Computed properties of Ta2BiP (Imm2)

Ta2BiP was built from Ta2AsP (Imm2; itself made from NbP by substitution) by replacing As by Bi.

Method
We optimised the atoms and lattice with plane-wave PBE in Quantum ESPRESSO, keeping the symmetry.

Computing times, on virtual CPUs of a shared server
Method | k-points | One run
PBE (Quantum ESPRESSO) | 12×12×12 | 2 min on 8 CPUs
r2SCAN+rVV10 (VASP) | 12×12×12 | not given
One run is the wall time to compute the 4-atom cell from scratch, at fixed geometry with those k-points, plus any analysis of its bands, orbitals and charges, which differs between methods.

The density of states is a broadened average over interpolated bands, and can be 20% or more from the value at the Fermi level itself. The formation energy's elemental references include orthorhombic P. The Fermi velocity is from interpolated bands, which at times puts it 10 to 20% too low.

Structure
The crystal is orthorhombic, Imm2 (No. 44), with a = 3.528 Å, b = 3.564 Å, c = 12.474 Å. Its sites are P 2a (0, 0, 0.0821); Bi 2b (1/2, 0, 0.3373); Ta 2a (0, 0, 0.5228), 2b (0, 1/2, 0.2230).

Properties
Property | PBE
Formation energy (eV/atom) | −0.100
Volume per atom (Å³) | 19.61
Density of states at E_F (states/eV per atom) | 0.36
Mean Fermi velocity (10⁵ m/s) | 3.4

It has no band gap in PBE, and the states at the Fermi level are mainly Ta d. The machine-learned potential SevenNet-0 has no result, as it relaxes the crystal to another structure.